Relaxed structures: Mo3Co2N

One point defect at a time was put into Mo3Co2N: N vacancy; Mo vacancy. The perfect cell has 24 atoms. Its lattice was held, and the atoms relaxed.

Mo3Co2N (P4132), spin-polarized, relaxed in r2SCAN:
{"group": "P4_132", "cell": {"a": 6.637}, "sites": [["Co", "8c", 0.0709, 0.0709, 0.0709], ["Mo", "12d", 0.0471, 0.875, 0.7029], ["N", "4a", 0.125, 0.625, 0.875]]}

Mo3Co2N (P4132), spin-polarized, relaxed in PBEsol:
{"group": "P4_132", "cell": {"a": 6.573}, "sites": [["Co", "8c", 0.0682, 0.0682, 0.0682], ["Mo", "12d", 0.0489, 0.875, 0.7011], ["N", "4a", 0.125, 0.625, 0.875]]}

Mo3Co2N (P4132), spin-polarized, relaxed in r2SCAN+rVV10:
{"group": "P4_132", "cell": {"a": 6.621}, "sites": [["Co", "8c", 0.0705, 0.0705, 0.0705], ["Mo", "12d", 0.0474, 0.875, 0.7026], ["N", "4a", 0.125, 0.625, 0.875]]}

A neutral N vacancy in Mo3Co2N (P4132), 24-atom cell, spin-polarized, relaxed in r2SCAN:
{"group": "R32", "cell": {"a": 9.386, "c": 11.495}, "sites": [["Co", "6c", 0, 0, 0.3052], ["Co", "18f", 0.0497, 0.5936, 0.399], ["Mo", "9d", 0, 0.4207, 0], ["Mo", "9e", 0, 0.8283, 0.5], ["Mo", "18f", 0.0676, 0.1902, 0.1073], ["N", "9e", 0, 0.2572, 0.5]]}

A neutral N vacancy in Mo3Co2N (P4132), 24-atom cell, spin-polarized, relaxed in PBEsol:
{"group": "R32", "cell": {"a": 9.296, "c": 11.385}, "sites": [["Co", "6c", 0, 0, 0.3079], ["Co", "18f", 0.0446, 0.59, 0.3973], ["Mo", "9d", 0, 0.4226, 0], ["Mo", "9e", 0, 0.8259, 0.5], ["Mo", "18f", 0.066, 0.1895, 0.1111], ["N", "9e", 0, 0.2559, 0.5]]}

A neutral N vacancy in Mo3Co2N (P4132), 24-atom cell, spin-polarized, relaxed in r2SCAN+rVV10:
{"group": "R32", "cell": {"a": 9.363, "c": 11.467}, "sites": [["Co", "6c", 0, 0, 0.3055], ["Co", "18f", 0.0494, 0.5931, 0.3989], ["Mo", "9d", 0, 0.4209, 0], ["Mo", "9e", 0, 0.828, 0.5], ["Mo", "18f", 0.0675, 0.1901, 0.1075], ["N", "9e", 0, 0.2572, 0.5]]}

A neutral Mo vacancy in Mo3Co2N (P4132), 24-atom cell, spin-polarized, relaxed in r2SCAN:
23
Lattice="6.6369 0 0 0 6.6369 0 0 0 6.6369" pbc="T T T"
Mo 5.773 4.66 0.246
Co 0.486 0.466 0.504
Mo 1.298 2.994 0.928
N 4.148 5.829 0.851
Co 5.427 2.176 1.144
Mo 2.922 0.788 1.441
Mo 3.66 4.157 1.983
Co 1.174 5.481 2.125
Mo 5.374 6.418 2.447
N 2.475 2.469 2.51
Co 6.162 3.791 2.845
Mo 4.148 1.972 3.632
Co 2.869 6.122 3.836
N 5.821 0.851 4.128
Mo 1.903 3.607 4.083
Co 4.563 4.488 4.494
Mo 0.361 5.905 4.653
Mo 6.393 2.424 5.266
Co 2.134 1.186 5.45
Mo 4.636 0.324 5.816
N 0.83 4.143 5.802
Co 3.733 2.835 6.147
Mo 2.524 5.224 6.319

A neutral Mo vacancy in Mo3Co2N (P4132), 24-atom cell, spin-polarized, relaxed in PBEsol:
23
Lattice="6.573 0 0 0 6.573 0 0 0 6.573" pbc="T T T"
Mo 5.745 4.628 0.272
Co 0.431 0.435 0.437
N 4.108 5.777 0.847
Mo 1.285 2.963 0.928
Co 5.374 2.136 1.147
Mo 2.818 0.721 1.453
Mo 3.618 4.11 1.959
Co 1.212 5.367 2.078
Mo 5.398 6.382 2.365
N 2.44 2.42 2.497
Co 6.066 3.793 2.83
Mo 4.108 1.95 3.594
Co 2.842 6.077 3.779
Mo 1.888 3.6 4.036
N 5.776 0.853 4.064
Co 4.49 4.464 4.476
Mo 0.359 5.858 4.606
Mo 6.328 2.392 5.243
Co 2.15 1.187 5.437
N 0.822 4.09 5.734
Mo 4.598 0.316 5.754
Co 3.726 2.833 6.107
Mo 2.472 5.202 6.271

A neutral Mo vacancy in Mo3Co2N (P4132), 24-atom cell, spin-polarized, relaxed in r2SCAN+rVV10:
23
Lattice="6.6207 0 0 0 6.6207 0 0 0 6.6207" pbc="T T T"
Mo 5.757 4.648 0.248
Co 0.482 0.462 0.499
Mo 1.291 2.984 0.926
N 4.138 5.816 0.85
Co 5.412 2.166 1.146
Mo 2.911 0.785 1.436
Mo 3.647 4.144 1.979
Co 1.173 5.465 2.118
Mo 5.365 6.401 2.44
N 2.462 2.456 2.508
Co 6.145 3.781 2.841
Mo 4.138 1.968 3.623
Co 2.864 6.112 3.821
N 5.814 0.853 4.111
Mo 1.9 3.599 4.075
Co 4.551 4.48 4.486
Mo 0.365 5.892 4.639
Mo 6.376 2.42 5.254
Co 2.131 1.185 5.436
Mo 4.628 0.323 5.799
N 0.828 4.134 5.789
Co 3.725 2.83 6.135
Mo 2.519 5.213 6.303
